Relaxed structures from a DFT study of interstitial Mg in HfSiO4 (I41/amd)

They can include metastable forms and reference structures, such as a clean host or a free molecule. Learned potentials proposed many of the starting structures, and made any amorphous part.

A periodic cell (Hf16MgO64Si16, charge -2), relaxed in HSE06:
97
Lattice="6.5812 -6.5812 5.9708 6.5812 6.5812 5.9708 -6.5812 -6.5812 5.9708" pbc="T T T"
Mg 1.645 1.644 1.492
O -1.216 -1.627 2.643
O 1.219 -1.62 2.639
Si 0.003 -1.645 3.708
Hf 3.256 1.641 3.979
O 3.276 -2.845 4.109
O 3.334 -0.449 4.189
O 0.035 -2.868 4.77
O -0.011 -0.455 4.786
Hf 0.17 -4.94 5.238
Si 3.298 -1.676 5.232
O 4.519 -4.943 5.375
O -4.624 -4.94 5.514
O -2.012 -4.942 5.577
O 2.221 -4.939 5.63
O 2.082 1.641 5.779
O 4.506 1.641 5.807
O 4.503 -1.722 6.312
O 2.086 -1.606 6.292
Hf 0.027 -1.672 6.684
Hf 6.576 -1.661 6.708
Hf 6.576 4.944 6.709
Si 3.527 -4.939 6.767
Si 3.287 1.641 6.859
O 0.209 -6.193 7.107
O 6.58 -6.133 7.124
O 0.206 -3.687 7.107
O 6.582 -3.743 7.128
Si -2.279 -4.942 7.178
O 6.595 0.414 7.166
O 6.595 2.869 7.166
Si 5.568 -4.938 7.747
O 3.085 -6.193 7.817
O -3.292 -6.135 7.799
O -3.29 -3.744 7.796
O 3.08 -3.687 7.819
O 3.293 0.403 7.873
O 3.292 2.879 7.874
Hf -3.285 -8.219 8.216
Hf 3.264 -8.208 8.241
Si -0.238 -4.941 8.157
Hf 3.263 -1.672 8.241
Si 6.564 1.642 8.229
O 1.205 -8.274 8.633
O -1.213 -8.161 8.613
O -1.213 -1.72 8.614
O 5.365 -1.671 8.614
O 7.8 -1.678 8.61
O 1.205 -1.606 8.632
O 1.07 -4.942 9.295
O 5.303 -4.941 9.347
O 5.369 1.642 9.295
O 7.805 1.641 9.285
O 7.916 -4.939 9.412
O -1.228 -4.936 9.55
Si -0.007 -8.205 9.693
Hf 3.12 -4.94 9.687
Si -0.007 -1.676 9.693
Si 6.584 -1.653 9.678
Hf 9.882 1.641 9.669
Hf 3.264 1.641 9.841
O 3.303 -9.425 10.139
O 3.301 -0.455 10.138
O 9.857 -0.454 10.08
O 3.256 -7.012 10.154
O 3.257 -2.868 10.155
O 9.913 -2.85 10.158
O -0.042 -9.432 10.737
O -0.041 -0.449 10.737
O 6.617 -0.431 10.741
O 0.013 -7.035 10.815
O 0.016 -2.845 10.816
O 6.569 -2.843 10.757
Hf 0.036 -11.522 10.946
Hf 6.607 -4.94 11.055
Si 3.288 -8.234 11.217
Hf -0.009 -4.94 11.225
Si 3.288 -1.645 11.217
Si 9.879 -1.624 11.203
O 2.067 -4.94 11.611
O 4.503 -4.94 11.601
O 2.072 -8.258 12.285
O 4.508 -8.252 12.281
O 8.668 -1.693 12.263
O 2.073 -1.622 12.286
O 4.508 -1.625 12.281
O 11.085 -1.58 12.281
Si 3.309 -4.94 12.667
Hf 6.609 -1.627 12.656
O 6.579 -6.178 13.022
O 6.58 -3.702 13.022
O 3.277 -6.168 13.73
O 3.278 -3.712 13.729
Si 6.586 -4.94 14.037
Hf 3.297 -8.242 14.186
O 5.367 -4.939 15.089
O 7.791 -4.941 15.117

A periodic cell (Hf16MgO64Si16, charge -3, net moment 1 μB), relaxed in HSE06:
97
Lattice="6.5812 -6.5812 5.9708 6.5812 6.5812 5.9708 -6.5812 -6.5812 5.9708" pbc="T T T"
Mg 1.646 1.643 1.492
O 1.201 -1.628 2.647
O -1.233 -1.625 2.654
Si -0.009 -1.647 3.711
Hf 3.255 1.641 3.971
O 3.275 -2.848 4.116
O 3.333 -0.444 4.197
O 0.026 -2.87 4.775
O -0.015 -0.454 4.788
Hf 0.172 -4.94 5.244
Si 3.299 -1.676 5.234
O 4.519 -4.942 5.376
O -4.621 -4.94 5.513
O -2.012 -4.941 5.577
O 2.223 -4.939 5.629
O 2.079 1.641 5.775
O 4.504 1.641 5.806
O 4.499 -1.721 6.316
O 2.084 -1.608 6.29
Hf 0.026 -1.673 6.691
Hf 6.583 -1.661 6.713
Hf 6.584 4.944 6.713
Si 3.526 -4.939 6.767
Si 3.283 1.641 6.855
O 0.218 -6.188 7.107
O 6.583 -6.125 7.122
O 6.584 -3.752 7.125
O 0.216 -3.692 7.108
Si -2.278 -4.941 7.178
O 6.603 0.421 7.165
O 6.603 2.863 7.165
Si 5.568 -4.939 7.746
O 3.075 -6.188 7.816
O -3.293 -6.126 7.802
O -3.292 -3.753 7.801
O 3.072 -3.692 7.817
O 3.288 0.406 7.872
O 3.287 2.876 7.872
Hf -3.292 -8.219 8.211
Hf 3.265 -8.207 8.234
Si -0.235 -4.94 8.158
Hf 3.265 -1.673 8.234
Si 6.573 1.642 8.228
O 1.207 -8.272 8.635
O -1.208 -8.16 8.609
O -1.209 -1.719 8.61
O 5.349 -1.673 8.625
O 7.783 -1.671 8.618
O 1.206 -1.608 8.634
O 1.068 -4.941 9.296
O 5.303 -4.941 9.348
O 5.37 1.641 9.29
O 7.803 1.641 9.297
O 7.912 -4.939 9.413
O -1.228 -4.937 9.549
Si -0.008 -8.204 9.691
Hf 3.119 -4.94 9.682
Si -0.008 -1.676 9.691
Si 6.573 -1.651 9.682
Hf 9.882 1.642 9.664
Hf 3.266 1.641 9.839
O 3.306 -9.427 10.138
O 3.264 -7.01 10.149
O 3.265 -2.87 10.149
O 3.305 -0.454 10.137
O 9.856 -0.451 10.086
O 9.914 -2.854 10.166
O -0.042 -9.436 10.729
O -0.041 -0.444 10.729
O 6.608 -0.429 10.747
O 0.015 -7.032 10.809
O 0.017 -2.848 10.81
O 6.566 -2.845 10.758
Hf 0.036 -11.521 10.953
Hf 6.605 -4.94 11.058
Si 3.299 -8.233 11.213
Hf -0.009 -4.94 11.23
Si 3.299 -1.648 11.213
Si 9.88 -1.623 11.204
O 2.069 -4.94 11.599
O 4.502 -4.94 11.606
O 2.089 -8.252 12.277
O 4.523 -8.255 12.271
O 8.666 -1.692 12.261
O 2.089 -1.629 12.277
O 4.524 -1.624 12.27
O 11.081 -1.58 12.286
Si 3.3 -4.941 12.667
Hf 6.607 -1.626 12.663
O 6.585 -6.175 13.023
O 6.585 -3.705 13.023
O 3.269 -6.162 13.731
O 3.269 -3.72 13.731
Si 6.589 -4.94 14.04
Hf 3.29 -8.242 14.182
O 5.369 -4.94 15.089
O 7.793 -4.941 15.12

A periodic cell (Hf16MgO64Si16, charge -4, net moment 2 μB), relaxed in HSE06:
97
Lattice="6.5812 -6.5812 5.9708 6.5812 6.5812 5.9708 -6.5812 -6.5812 5.9708" pbc="T T T"
O -1.111 -2.008 2.585
O 1.248 -1.697 2.583
Si 0.209 -2.793 3.255
Hf 3.223 1.614 3.704
O 3.236 -2.893 4.132
O 3.262 -0.464 4.085
O 0.053 -2.954 4.862
O 0.029 -0.377 5.004
Hf -0.014 -5.121 5.2
Si 3.269 -1.656 5.178
O 4.461 -4.986 5.616
O -4.508 -4.924 5.64
O -2.085 -4.933 5.64
O 2.056 -4.948 5.609
O 2.111 1.597 5.624
O 4.506 1.585 5.566
O 4.501 -1.611 6.224
O 2.094 -1.643 6.277
Hf 0.008 -1.607 6.623
Hf 6.598 4.964 6.588
Si -3.305 -4.944 6.705
Si 3.257 -4.925 6.698
Hf 6.551 -1.557 6.747
Si 3.337 1.62 6.677
O 6.556 2.838 6.882
O -0.01 -6.152 7.106
O 6.567 -6.149 7.125
O 0.009 -3.727 7.12
O 6.503 -3.717 7.08
O 6.615 0.503 7.123
O 3.31 -3.631 7.674
O -3.298 -6.177 7.752
O 3.155 -6.078 7.795
O -3.329 -3.744 7.791
O 3.261 0.423 7.763
O 3.349 2.813 7.754
Hf -3.289 -8.256 8.163
Hf 3.3 -8.225 8.166
Si 0.024 -4.918 8.203
Hf 3.294 -1.605 8.164
Si 6.668 1.778 8.243
Si 6.275 -4.819 8.325
O 5.342 -1.446 8.547
O 7.731 -1.799 8.62
O -1.252 -1.641 8.598
O 1.213 -1.582 8.567
O -1.25 -8.234 8.651
O 1.185 -8.146 8.651
O -1.246 -4.96 9.223
O 7.706 -4.978 9.259
O 1.224 -4.923 9.276
O 7.857 1.186 9.302
O 5.345 1.489 9.274
Mg 5.529 -6.944 9.467
Hf 3.733 -4.8 9.523
O 5.667 -3.604 9.501
Si -0.006 -1.607 9.618
Si -0.022 -8.219 9.709
Si 6.47 -1.965 9.707
Hf 9.851 1.585 9.692
Hf 3.314 1.654 9.67
O 3.255 -2.798 10.045
O 3.246 -9.442 10.118
O 3.553 -7.007 10.141
O 9.855 -2.889 10.123
O 9.9 -0.48 10.068
O 3.278 -0.392 10.127
O 0.022 -2.82 10.67
O 0.01 -0.402 10.716
O -0.003 -9.437 10.769
O -0.03 -7.016 10.788
O 6.404 -0.608 10.769
O 7.076 -2.801 11.036
Hf 0.062 -4.934 11.132
Si 3.3 -8.233 11.188
Hf 6.607 -4.882 11.231
Si 9.881 -1.657 11.175
Si 3.311 -1.633 11.157
Hf -0.012 -11.497 11.262
O 2.065 -4.985 11.643
O 4.537 -4.806 11.638
O 2.068 -8.173 12.243
O 2.096 -1.638 12.217
O 11.131 -1.643 12.189
O 4.482 -8.329 12.279
O 4.508 -1.729 12.253
O 8.734 -1.496 12.298
Si 3.285 -4.952 12.653
Hf 6.648 -1.652 12.7
O 6.57 -6.132 13.205
O 6.573 -3.688 13.212
O 3.384 -6.187 13.713
O 3.222 -3.768 13.781
Hf 3.249 -8.247 14.17
Si 6.579 -4.921 14.245
O 5.356 -4.917 15.301
O 7.809 -4.909 15.29

A periodic cell (Hf16MgO64Si16, charge +2), relaxed in DD-RSH-CAM:
97
Lattice="6.5812 -6.5812 5.9708 6.5812 6.5812 5.9708 -6.5812 -6.5812 5.9708" pbc="T T T"
O -1.204 -1.713 2.634
O 1.219 -1.488 2.614
Si 0.005 -1.621 3.711
Hf 3.342 1.657 3.751
O 3.315 -0.463 4.121
O 3.302 -2.871 4.154
O 0.056 -2.842 4.762
O -0.03 -0.422 4.791
Hf 0.021 -4.938 5.199
Si 3.289 -1.646 5.228
O 2.073 -4.954 5.646
O -2.073 -4.866 5.557
O 4.465 -4.943 5.623
O 2.075 1.625 5.584
O 4.487 1.646 5.637
O -4.544 -5.076 5.898
O 2.079 -1.647 6.291
O 4.491 -1.645 6.298
Hf 6.415 4.795 6.649
Si -3.151 -4.864 6.713
Si 3.275 -4.945 6.725
Hf -0.005 -1.657 6.711
Hf 6.57 -1.642 6.72
Si 3.262 1.634 6.693
O -0.035 -6.151 7.122
O 6.383 -6.137 7.145
O -0.011 -3.74 7.117
O 6.459 -3.716 7.106
O 6.578 0.423 7.115
O 6.604 2.819 7.119
Mg -4.944 -6.427 7.449
O 3.309 -6.151 7.797
O -3.111 -6.136 7.772
O -3.184 -3.715 7.812
O 3.286 -3.739 7.8
O 3.263 0.434 7.775
O 3.256 2.839 7.772
Hf 3.264 -8.231 8.217
Si -0.002 -4.944 8.194
Si 6.429 -4.866 8.206
Hf 3.279 -1.656 8.209
Si 6.584 1.61 8.197
Hf -3.143 -8.367 8.269
O -1.161 -8.277 8.634
O 1.221 -8.223 8.62
O 5.354 -1.664 8.636
O 7.77 -1.666 8.614
O -1.218 -1.644 8.62
O 1.196 -1.647 8.627
O 7.824 -5.077 9.016
O 5.371 1.636 9.246
O 1.2 -4.954 9.273
O -1.192 -4.944 9.295
O 7.781 1.621 9.277
O 5.349 -4.869 9.361
Hf 3.311 1.633 9.634
Si 0.045 -8.246 9.71
Hf 3.252 -4.936 9.717
Si 6.569 -1.664 9.697
Si -0.015 -1.646 9.69
Hf 9.851 1.597 9.721
O 3.245 -9.462 10.123
O 3.295 -7.04 10.115
O 9.825 -2.869 10.114
O 9.849 -0.458 10.118
O 3.306 -0.422 10.13
O 3.218 -2.843 10.156
O 0.029 -9.45 10.776
O 0.006 -7.04 10.771
O -0.029 -2.871 10.764
O 6.609 -2.882 10.765
O -0.041 -0.463 10.796
O 6.559 -0.459 10.774
Hf -0.069 -11.507 11.169
Si 3.286 -8.245 11.192
Hf -0.001 -4.983 11.169
Si 9.808 -1.665 11.179
Si 3.27 -1.622 11.208
Hf 6.546 -4.947 11.254
O 2.072 -4.961 11.61
O 4.483 -4.946 11.643
O 2.085 -8.247 12.275
O 4.5 -8.243 12.253
O 4.478 -1.715 12.285
O 11.016 -1.695 12.255
O 8.632 -1.641 12.269
O 2.054 -1.488 12.304
Si 3.269 -4.97 12.691
Hf 6.59 -1.648 12.668
O 6.589 -6.146 13.115
O 6.596 -3.743 13.118
O 3.277 -6.158 13.773
O 3.251 -3.763 13.771
Hf 3.284 -8.224 14.173
Si 6.593 -4.947 14.198
O 7.779 -4.955 15.307
O 5.366 -4.934 15.253

A periodic cell (Hf16MgO64Si16, charge +1, net moment 1 μB), relaxed in DD-RSH-CAM:
97
Lattice="6.5812 -6.5812 5.9708 6.5812 6.5812 5.9708 -6.5812 -6.5812 5.9708" pbc="T T T"
O -1.208 -1.711 2.671
O 1.25 -1.497 2.664
Si 0.013 -1.626 3.723
Hf 3.323 1.649 3.742
O 3.302 -2.868 4.149
O 3.328 -0.457 4.128
O 0.058 -2.848 4.779
O -0.025 -0.423 4.803
Hf 0.012 -4.94 5.204
Si 3.293 -1.646 5.222
O 2.064 -4.953 5.648
O -2.088 -4.894 5.574
O 4.446 -4.929 5.612
O 2.074 1.629 5.59
O 4.483 1.641 5.632
O -4.567 -5.082 5.88
O 2.083 -1.645 6.285
O 4.492 -1.646 6.297
Si -3.187 -4.882 6.714
Si 3.267 -4.943 6.723
Hf -0.002 -1.652 6.709
Hf 6.578 -1.632 6.711
Si 3.267 1.636 6.691
Hf 6.419 4.799 6.656
O -0.028 -6.143 7.126
O 6.307 -6.043 7.149
O -0.019 -3.738 7.123
O 6.475 -3.663 7.127
O 6.576 0.391 7.136
O 6.643 2.756 7.113
Mg -5.019 -6.504 7.371
O -3.175 -6.15 7.769
O 3.28 -6.137 7.807
O -3.201 -3.723 7.804
O 3.285 -3.734 7.791
O 3.269 0.437 7.775
O 3.264 2.835 7.773
Hf -3.158 -8.366 8.248
Hf 3.288 -8.228 8.201
Si -0.01 -4.94 8.202
Si 6.424 -4.824 8.217
Hf 3.286 -1.657 8.207
Si 6.592 1.593 8.202
O -1.16 -8.259 8.638
O 1.229 -8.226 8.623
O 5.356 -1.651 8.645
O 7.777 -1.664 8.619
O -1.211 -1.632 8.613
O 1.201 -1.643 8.613
O 7.802 -5.058 9.05
O -1.21 -4.955 9.286
O 1.193 -4.944 9.277
O 5.377 1.626 9.258
O 7.783 1.606 9.293
O 5.338 -4.841 9.372
Hf 3.311 1.628 9.641
Si 0.048 -8.236 9.71
Hf 3.25 -4.945 9.717
Si 6.576 -1.658 9.699
Si -0.005 -1.638 9.686
Hf 9.849 1.602 9.714
O 3.252 -9.476 10.131
O 3.298 -7.044 10.114
O 3.256 -2.856 10.134
O 9.832 -2.865 10.112
O 9.829 -0.457 10.104
O 3.305 -0.434 10.133
O -0.022 -2.88 10.721
O 0.023 -9.445 10.77
O 0.017 -7.028 10.771
O 6.615 -2.882 10.758
O 6.568 -0.452 10.773
O -0.015 -0.437 10.765
Hf -0.086 -11.507 11.182
Si 3.293 -8.252 11.186
Hf -0.002 -4.951 11.192
Hf 6.545 -4.944 11.242
Si 9.794 -1.656 11.178
Si 3.321 -1.65 11.201
O 2.083 -4.97 11.604
O 4.487 -4.956 11.645
O 2.093 -8.253 12.269
O 4.503 -8.245 12.252
O 4.54 -1.709 12.263
O 8.601 -1.651 12.251
O 2.159 -1.587 12.327
O 10.951 -1.624 12.273
Si 3.273 -4.976 12.69
Hf 6.595 -1.648 12.68
O 6.594 -6.142 13.117
O 6.591 -3.745 13.117
O 3.272 -6.165 13.767
O 3.277 -3.776 13.775
Hf 3.287 -8.228 14.171
Si 6.594 -4.945 14.201
O 5.368 -4.936 15.255
O 7.786 -4.942 15.299

A periodic cell (Hf16MgO64Si16), relaxed in DD-RSH-CAM:
97
Lattice="6.5812 -6.5812 5.9708 6.5812 6.5812 5.9708 -6.5812 -6.5812 5.9708" pbc="T T T"
O -1.215 -1.882 2.578
O 1.187 -1.699 2.56
Si 0.108 -2.711 3.26
Hf 3.3 1.633 3.713
O 3.248 -2.874 4.135
O 3.289 -0.459 4.117
O 0.041 -2.87 4.863
O -0.075 -0.278 4.952
Si 3.291 -1.658 5.197
Hf 0.019 -4.993 5.251
O -2.087 -4.942 5.649
O 4.497 1.601 5.6
O 2.113 1.651 5.642
O -4.508 -4.968 5.663
O 2.109 -5.004 5.688
O 4.523 -4.936 5.651
O 2.107 -1.641 6.284
O 4.508 -1.647 6.269
Hf 0.01 -1.565 6.61
Hf 6.598 4.933 6.57
Si 3.333 -4.973 6.733
Si -3.293 -4.943 6.717
Hf 6.591 -1.518 6.726
Si 3.322 1.602 6.696
O 6.576 2.85 6.884
O -0.009 -6.136 7.135
O 0.018 -3.717 7.122
O 6.622 -3.678 7.1
O 6.605 0.536 7.148
O 6.511 -6.158 7.266
O -3.289 -6.151 7.788
O 3.406 -6.181 7.82
O 3.293 -3.753 7.796
O -3.3 -3.73 7.776
O 3.287 0.413 7.772
O 3.316 2.81 7.766
Hf 3.225 -8.332 8.124
Hf -3.32 -8.236 8.193
Si -0.003 -4.905 8.19
Si 6.644 -4.833 8.193
Hf 3.292 -1.637 8.168
Si 6.63 1.834 8.277
O -1.212 -8.222 8.617
O 1.211 -8.178 8.627
O -1.202 -1.589 8.574
O 1.235 -1.585 8.585
O 5.385 -1.636 8.613
O 7.798 -1.626 8.619
O -1.206 -4.919 9.259
O 1.218 -4.948 9.252
O 5.393 -4.913 9.26
O 7.813 -4.874 9.282
O 7.858 1.353 9.325
O 5.343 1.47 9.298
Mg 5.442 -6.826 9.408
Si 0.012 -1.584 9.623
Si -0.011 -8.206 9.693
Hf 3.232 -4.847 9.715
Si 6.589 -1.631 9.691
Hf 3.336 1.607 9.709
Hf 9.856 1.603 9.705
O 3.249 -9.44 10.087
O 3.527 -7.033 10.09
O 9.877 -2.869 10.091
O 3.289 -2.833 10.095
O 9.911 -0.463 10.099
O 3.3 -0.441 10.102
O 0.02 -2.807 10.665
O 0 -0.398 10.747
O 0.011 -9.405 10.76
O -0.008 -7.002 10.767
O 6.578 -2.839 10.765
O 6.562 -0.471 10.818
Hf 0.007 -11.453 11.179
Si 3.313 -8.25 11.172
Hf -0.008 -4.925 11.177
Si 9.874 -1.668 11.157
Si 3.302 -1.632 11.173
Hf 6.639 -4.899 11.307
O 2.113 -4.973 11.566
O 4.505 -4.861 11.603
O 2.09 -8.16 12.215
O 8.665 -1.672 12.245
O 11.068 -1.665 12.232
O 2.086 -1.622 12.217
O 4.494 -8.298 12.254
O 4.488 -1.66 12.264
Si 3.302 -4.94 12.673
Hf 6.552 -1.631 12.67
O 6.62 -3.68 13.15
O 6.613 -6.083 13.182
O 3.362 -6.154 13.728
O 3.229 -3.744 13.753
Hf 3.313 -8.227 14.151
Si 6.602 -4.883 14.231
O 5.385 -4.873 15.279
O 7.809 -4.885 15.29

A periodic cell (Hf16MgO64Si16, charge -1, net moment 1 μB), relaxed in DD-RSH-CAM:
97
Lattice="6.5812 -6.5812 5.9708 6.5812 6.5812 5.9708 -6.5812 -6.5812 5.9708" pbc="T T T"
O -1.208 -1.631 2.646
O 1.209 -1.628 2.642
Si 0.002 -1.649 3.712
Hf 3.271 1.641 3.967
O 3.265 -2.841 4.12
O 3.331 -0.454 4.186
O 0.034 -2.859 4.785
O -0.008 -0.461 4.786
Hf 0.162 -4.94 5.209
Si 3.289 -1.673 5.235
O 4.502 -4.94 5.386
O -4.622 -4.94 5.52
O -1.994 -4.94 5.586
O 2.2 -4.94 5.659
O 2.113 1.641 5.77
O 4.516 1.641 5.764
O 4.49 -1.713 6.31
O 2.081 -1.621 6.294
Hf 6.569 -1.659 6.706
Hf 0.013 -1.642 6.689
Hf 6.569 4.941 6.707
Si 3.519 -4.94 6.78
Si 3.313 1.641 6.843
O 0.076 -6.164 7.14
O 6.577 -6.127 7.12
Si -2.383 -4.94 7.125
O 6.577 -3.753 7.119
O 0.076 -3.716 7.14
O 6.592 0.428 7.152
O 6.592 2.854 7.152
Mg 8.198 -4.94 7.469
Si 5.576 -4.94 7.744
O 3.091 -6.186 7.831
O -3.277 -6.133 7.792
O -3.277 -3.748 7.793
O 3.092 -3.694 7.83
O 3.311 0.413 7.861
O 3.311 2.869 7.861
Hf -3.288 -8.247 8.22
Hf 3.263 -8.208 8.243
Si -0.055 -4.94 8.214
Hf 3.263 -1.672 8.242
Si 6.568 1.641 8.222
O 1.189 -8.255 8.626
O -1.215 -8.196 8.616
O -1.214 -1.684 8.616
O 5.373 -1.668 8.617
O 7.79 -1.671 8.613
O 1.189 -1.625 8.626
O 1.137 -4.939 9.33
O 5.339 -4.94 9.344
O 5.387 1.641 9.297
O 7.8 1.641 9.28
O -1.208 -4.94 9.394
O 7.949 -4.939 9.416
Si -0.014 -8.21 9.69
Hf 3.201 -4.94 9.725
Si -0.014 -1.67 9.69
Si 6.583 -1.65 9.683
Hf 9.883 1.642 9.682
Hf 3.254 1.641 9.822
O 3.294 -9.425 10.143
O 3.294 -0.454 10.143
O 9.847 -0.458 10.09
O 3.263 -7.023 10.161
O 3.263 -2.856 10.16
O 9.912 -2.844 10.157
O -0.03 -9.422 10.74
O -0.03 -0.458 10.74
O -0.006 -7.027 10.792
O -0.006 -2.853 10.792
O 6.573 -2.838 10.757
O 6.615 -0.44 10.756
Hf 0.03 -11.521 10.947
Hf 6.631 -4.94 11.056
Si 3.283 -8.239 11.219
Hf 0.003 -4.94 11.225
Si 3.282 -1.64 11.219
Si 9.871 -1.626 11.206
O 2.078 -4.94 11.625
O 4.496 -4.94 11.602
O 2.075 -8.253 12.288
O 4.495 -8.252 12.282
O 8.662 -1.677 12.264
O 2.075 -1.627 12.288
O 4.495 -1.628 12.282
O 11.071 -1.585 12.281
Si 3.311 -4.94 12.676
Hf 6.594 -1.657 12.661
O 6.586 -6.165 13.02
O 6.586 -3.715 13.02
O 3.287 -6.156 13.738
O 3.287 -3.724 13.738
Si 6.587 -4.94 14.042
Hf 3.293 -8.214 14.19
O 5.38 -4.94 15.097
O 7.785 -4.94 15.117

A periodic cell (Hf16MgO64Si16, charge -2), relaxed in DD-RSH-CAM:
97
Lattice="6.5812 -6.5812 5.9708 6.5812 6.5812 5.9708 -6.5812 -6.5812 5.9708" pbc="T T T"
Mg 1.645 1.644 1.492
O -1.208 -1.628 2.644
O 1.212 -1.622 2.639
Si 0.004 -1.646 3.706
Hf 3.266 1.641 3.989
O 3.276 -2.837 4.113
O 3.333 -0.454 4.195
O 0.037 -2.859 4.768
O -0.008 -0.462 4.781
Hf 0.168 -4.94 5.238
Si 3.298 -1.675 5.234
O 4.51 -4.942 5.373
O -4.64 -4.94 5.507
O -2.021 -4.942 5.587
O 2.227 -4.939 5.634
O 2.095 1.64 5.783
O 4.5 1.641 5.813
O 4.497 -1.718 6.31
O 2.092 -1.612 6.292
Hf 0.028 -1.671 6.682
Hf 6.575 -1.66 6.707
Hf 6.575 4.944 6.707
Si 3.529 -4.939 6.768
Si 3.289 1.641 6.865
O 0.195 -6.187 7.104
O 6.58 -6.127 7.119
O 0.193 -3.693 7.105
O 6.583 -3.75 7.124
Si -2.29 -4.941 7.179
O 6.595 0.422 7.167
O 6.595 2.861 7.167
Si 5.579 -4.938 7.745
O 3.098 -6.187 7.82
O -3.292 -6.129 7.803
O -3.29 -3.751 7.801
O 3.094 -3.693 7.821
O 3.292 0.409 7.877
O 3.291 2.873 7.877
Hf -3.284 -8.22 8.218
Hf 3.263 -8.209 8.243
Si -0.239 -4.94 8.157
Hf 3.262 -1.671 8.243
Si 6.566 1.642 8.229
O 1.199 -8.267 8.633
O -1.206 -8.164 8.615
O -1.206 -1.716 8.616
O 5.373 -1.671 8.616
O 7.794 -1.676 8.61
O 1.198 -1.613 8.633
O 1.064 -4.941 9.29
O 5.312 -4.941 9.338
O 5.38 1.642 9.295
O 7.798 1.641 9.285
O 7.932 -4.939 9.419
O -1.219 -4.936 9.552
Si -0.007 -8.206 9.691
Hf 3.121 -4.941 9.688
Si -0.007 -1.675 9.691
Si 6.586 -1.653 9.677
Hf 9.881 1.641 9.671
Hf 3.261 1.642 9.847
O 3.3 -9.418 10.144
O 3.298 -0.462 10.143
O 9.857 -0.463 10.084
O 3.254 -7.02 10.156
O 3.255 -2.86 10.157
O 9.912 -2.845 10.164
O -0.04 -9.426 10.731
O -0.039 -0.455 10.731
O 6.619 -0.439 10.739
O 0.012 -7.044 10.812
O 0.015 -2.837 10.812
O 6.573 -2.837 10.752
Hf 0.026 -11.522 10.936
Hf 6.61 -4.94 11.049
Si 3.287 -8.234 11.219
Hf -0.008 -4.94 11.224
Si 3.287 -1.646 11.219
Si 9.879 -1.625 11.205
O 2.074 -4.94 11.611
O 4.493 -4.94 11.601
O 2.078 -8.256 12.285
O 4.499 -8.251 12.28
O 8.674 -1.686 12.263
O 2.079 -1.624 12.286
O 4.499 -1.626 12.28
O 11.079 -1.583 12.28
Si 3.307 -4.94 12.667
Hf 6.609 -1.628 12.654
O 6.581 -6.171 13.019
O 6.582 -3.708 13.019
O 3.278 -6.16 13.729
O 3.278 -3.72 13.728
Si 6.584 -4.94 14.031
Hf 3.298 -8.242 14.187
O 5.373 -4.94 15.083
O 7.778 -4.941 15.112

A periodic cell (Hf16MgO64Si16, charge -3, net moment 1 μB), relaxed in DD-RSH-CAM:
97
Lattice="6.5812 -6.5812 5.9708 6.5812 6.5812 5.9708 -6.5812 -6.5812 5.9708" pbc="T T T"
O 1.129 -1.658 2.62
O -1.256 -1.628 2.662
Si -0.03 -1.654 3.708
Hf 3.264 1.62 3.971
O 3.272 -2.853 4.159
O 3.338 -0.438 4.247
O 0.016 -2.86 4.783
O -0.014 -0.465 4.783
Hf 0.175 -4.941 5.243
Si 3.3 -1.679 5.25
O 4.513 -4.944 5.367
O -4.641 -4.943 5.502
O -2.018 -4.93 5.585
O 2.227 -4.942 5.636
O 2.09 1.638 5.78
O 4.5 1.641 5.809
O 4.503 -1.721 6.328
O 2.092 -1.61 6.309
Hf 0.024 -1.67 6.684
Hf 6.585 -1.662 6.709
Hf 6.586 4.939 6.726
Si 3.533 -4.938 6.761
Si 3.287 1.639 6.855
O 0.202 -6.172 7.099
O 6.578 -6.123 7.122
O 0.222 -3.683 7.107
O 6.584 -3.75 7.13
Si -2.283 -4.897 7.182
O 6.592 0.417 7.173
O 6.581 2.847 7.159
Mg -4.928 -4.943 7.46
Si 5.579 -4.937 7.744
O 3.099 -6.18 7.818
O -3.285 -6.037 7.827
O -3.289 -3.7 7.776
O 3.098 -3.694 7.818
O 3.293 0.409 7.87
O 3.291 2.866 7.872
Hf -3.283 -8.212 8.222
Hf 3.262 -8.21 8.236
Si -0.235 -4.927 8.153
Hf 3.261 -1.672 8.243
Si 6.563 1.638 8.231
O -1.128 -8.141 8.598
O -1.199 -1.719 8.617
O 5.372 -1.67 8.623
O 7.787 -1.672 8.612
O 1.201 -1.61 8.641
O 1.24 -8.27 8.652
O 1.065 -4.935 9.286
O 5.311 -4.939 9.337
O 5.374 1.641 9.291
O 7.79 1.633 9.29
O 7.92 -4.93 9.417
O -1.213 -4.941 9.55
Si 0.022 -8.201 9.694
Hf 3.123 -4.948 9.687
Si -0.005 -1.674 9.697
Si 6.584 -1.652 9.685
Hf 9.879 1.656 9.655
Hf 3.261 1.646 9.845
O 3.254 -2.861 10.146
O 3.299 -0.459 10.131
O 9.858 -0.463 10.087
O 3.299 -9.426 10.151
O 3.254 -7.022 10.157
O 9.911 -2.851 10.169
O -0.03 -9.425 10.737
O -0.042 -0.448 10.727
O 6.618 -0.437 10.741
O 0.028 -7.044 10.825
O 0.013 -2.839 10.812
O 6.574 -2.84 10.751
Hf 0.025 -11.523 10.929
Hf 6.612 -4.939 11.047
Si 3.287 -8.236 11.217
Hf -0.009 -4.941 11.221
Si 3.287 -1.644 11.21
Si 9.878 -1.627 11.205
O 2.07 -4.961 11.599
O 4.486 -4.954 11.591
O 2.061 -1.618 12.244
O 4.517 -1.623 12.237
O 2.075 -8.255 12.279
O 4.506 -8.248 12.27
O 8.672 -1.684 12.263
O 11.079 -1.585 12.28
Si 3.3 -4.969 12.663
Hf 6.593 -1.622 12.678
O 6.582 -6.172 13.02
O 6.585 -3.713 13.013
O 3.28 -6.198 13.714
O 3.252 -3.793 13.736
Si 6.585 -4.939 14.029
Hf 3.298 -8.238 14.191
O 5.379 -4.944 15.081
O 7.781 -4.939 15.107
